Relaxed structures: Zr4VC2N3

One point defect at a time was put into Zr4VC2N3: N vacancy (site 1 of 3); C-on-N antisite (site 3 of 3); Zr vacancy (site 3 of 4). The perfect cell has 30 atoms. Its lattice was held, and the atoms relaxed.

A neutral N vacancy (site 1 of 3) in Zr4VC2N3 (Imm2), 30-atom cell, relaxed in r2SCAN:
29
Lattice="-3.2408 -4.5245 0 6.4816 -4.5245 0 -1.6204 -2.2622 8.0634" pbc="T T T"
N 1.608 -6.783 1.613
Zr -1.596 -4.521 1.611
Zr 1.62 -4.524 1.565
Zr 4.837 -4.528 1.611
N -1.62 -2.262 1.61
N 1.633 -2.266 1.613
N -3.241 -4.524 3.199
N 0.007 -4.52 3.192
N 3.234 -4.529 3.192
Zr 0 -6.787 3.303
Zr 3.262 -6.795 3.261
Zr -0.021 -2.254 3.261
Zr 1.616 -9.072 4.9
C -1.63 -6.778 4.944
C 1.63 -6.795 4.944
Zr -1.616 -4.501 4.9
Zr 1.62 -4.524 4.888
C -1.62 -2.262 4.986
V -3.129 -6.754 6.299
V 3.129 -6.82 6.299
V 0 -6.787 6.415
C -0.003 -9.079 6.468
C -3.241 -4.524 6.462
C 0.003 -4.494 6.468
Zr 1.633 -8.959 8.011
N -1.63 -6.794 8.035
N 1.63 -6.779 8.035
Zr -1.633 -4.615 8.011
Zr 1.62 -4.524 7.995

A neutral N vacancy (site 1 of 3) in Zr4VC2N3 (Imm2), 30-atom cell, relaxed in PBEsol:
29
Lattice="-3.2101 -4.4914 0 6.4203 -4.4914 0 -1.6051 -2.2457 7.9804" pbc="T T T"
Zr 1.605 -4.491 1.543
N 1.597 -6.741 1.592
Zr -1.567 -4.487 1.606
Zr 4.777 -4.496 1.606
N -1.605 -2.246 1.589
N 1.613 -2.242 1.592
Zr 3.229 -6.746 3.22
N -3.21 -4.491 3.17
N 0.007 -4.487 3.167
N 3.203 -4.496 3.167
Zr -0.019 -2.237 3.22
Zr 0 -6.737 3.255
Zr 1.602 -9.007 4.838
Zr -1.602 -4.468 4.838
Zr 1.605 -4.491 4.82
C -1.612 -6.729 4.904
C 1.612 -6.745 4.904
C -1.605 -2.246 4.957
V 3.085 -6.762 6.252
V -3.085 -6.712 6.252
C -0.004 -9.013 6.397
V 0 -6.737 6.369
C -3.21 -4.491 6.394
C 0.004 -4.461 6.397
Zr 1.619 -8.894 7.938
N -1.621 -6.74 7.917
N 1.621 -6.734 7.917
Zr -1.619 -4.58 7.938
Zr 1.605 -4.491 7.923

A neutral C-on-N antisite (site 3 of 3) in Zr4VC2N3 (Imm2), 30-atom cell, relaxed in r2SCAN:
30
Lattice="-3.2408 -4.5245 0 6.4816 -4.5245 0 -1.6204 -2.2622 8.0634" pbc="T T T"
N -3.241 -4.524 0.021
N 0.012 -4.533 0.019
N 3.229 -4.516 0.019
N 1.608 -6.765 1.607
Zr -1.62 -4.511 1.576
Zr 1.62 -4.524 1.572
Zr 4.861 -4.538 1.576
C -1.62 -2.262 1.603
N 1.633 -2.284 1.607
N -3.241 -4.524 3.186
N 0.008 -4.534 3.18
N 3.233 -4.515 3.18
Zr 0 -6.787 3.308
Zr 3.246 -6.787 3.285
Zr -0.005 -2.262 3.285
Zr 1.622 -9.051 4.898
Zr -1.622 -4.522 4.898
Zr 1.62 -4.524 4.891
C -1.621 -6.785 4.963
C 1.621 -6.788 4.963
C -1.62 -2.262 4.966
V -3.232 -6.793 6.321
V 0 -6.787 6.349
V 3.232 -6.78 6.321
C -3.241 -4.524 6.449
C -0.006 -9.055 6.45
C 0.006 -4.519 6.45
Zr 1.628 -9.056 8.008
Zr -1.628 -4.517 8.008
Zr 1.62 -4.524 7.994

A neutral C-on-N antisite (site 3 of 3) in Zr4VC2N3 (Imm2), 30-atom cell, relaxed in PBEsol:
30
Lattice="-3.2101 -4.4914 0 6.4203 -4.4914 0 -1.6051 -2.2457 7.9804" pbc="T T T"
N 1.595 -6.719 1.59
Zr -1.604 -4.486 1.558
Zr 1.605 -4.491 1.556
Zr 4.814 -4.497 1.558
N 1.615 -2.264 1.59
C -1.605 -2.246 1.587
Zr 3.212 -6.737 3.244
N -3.21 -4.491 3.16
N 0.005 -4.498 3.157
N 3.205 -4.485 3.157
Zr -0.002 -2.246 3.244
Zr 0 -6.737 3.262
Zr 1.606 -8.986 4.833
Zr -1.606 -4.488 4.833
Zr 1.605 -4.491 4.827
C -1.604 -6.736 4.927
C 1.604 -6.738 4.927
C -1.605 -2.246 4.929
V -3.198 -6.741 6.29
V 0 -6.737 6.316
V 3.198 -6.733 6.29
C -0.005 -8.988 6.381
C -3.21 -4.491 6.38
C 0.005 -4.486 6.381
Zr 1.609 -8.989 7.932
Zr -1.609 -4.486 7.932
Zr 1.605 -4.491 7.923
N -1.597 -6.743 7.961
N 1.597 -6.731 7.961
N -1.605 -2.246 7.963

A neutral Zr vacancy (site 3 of 4) in Zr4VC2N3 (Imm2), 30-atom cell, relaxed in r2SCAN:
29
Lattice="-3.2408 -4.5245 0 6.4816 -4.5245 0 -1.6204 -2.2622 8.0634" pbc="T T T"
N -3.245 -4.545 0.09
N 0.004 -4.504 0.09
N 4.773 -6.778 1.519
N 1.708 -2.271 1.519
N 1.62 -6.787 1.598
Zr 4.902 -4.581 1.626
Zr 1.579 -4.468 1.626
Zr -1.62 -4.524 1.679
N 3.254 -8.94 3.151
N -0.013 -4.633 3.151
N 3.241 -4.524 3.159
Zr -0.012 -6.816 3.319
Zr 3.253 -6.757 3.319
Zr -1.62 -4.524 4.849
Zr 1.659 -9.099 4.856
C 1.62 -6.787 4.924
Zr 1.582 -4.474 4.856
C -1.585 -6.768 5.078
C 4.826 -6.805 5.078
V -3.241 -6.787 6.234
V 0.129 -6.757 6.344
V 3.111 -6.817 6.344
C 0 -9.049 6.425
C -3.243 -4.548 6.437
C 0.003 -4.501 6.437
Zr 1.605 -9.085 7.98
Zr -1.605 -9.013 7.98
N 1.62 -6.787 8.039
Zr -1.62 -4.524 8.02

A neutral Zr vacancy (site 3 of 4) in Zr4VC2N3 (Imm2), 30-atom cell, relaxed in PBEsol:
29
Lattice="-3.2101 -4.4914 0 6.4203 -4.4914 0 -1.6051 -2.2457 7.9804" pbc="T T T"
N 0.006 -4.477 0.04
N -0.006 -0.015 0.04
N 4.739 -6.735 1.515
N 1.681 -2.248 1.515
N 1.605 -6.737 1.585
Zr 4.846 -4.536 1.602
Zr 1.575 -4.447 1.602
Zr -1.605 -4.491 1.65
N 3.223 -8.891 3.126
N -0.013 -4.583 3.126
N 3.21 -4.491 3.141
Zr -0.017 -6.766 3.271
Zr 3.227 -6.708 3.271
Zr 1.643 -9.028 4.794
Zr -1.605 -4.491 4.79
Zr 1.567 -4.446 4.794
C 1.605 -6.737 4.892
C 4.794 -6.753 5.022
C -1.584 -6.721 5.022
V -3.21 -6.737 6.209
V 3.096 -6.759 6.314
V 0.114 -6.716 6.314
C 0 -8.983 6.354
C -3.209 -4.514 6.37
C -0.001 -4.468 6.37
Zr 1.589 -9.016 7.906
Zr -1.589 -8.949 7.906
N 1.605 -6.737 7.938
Zr -1.605 -4.491 7.953
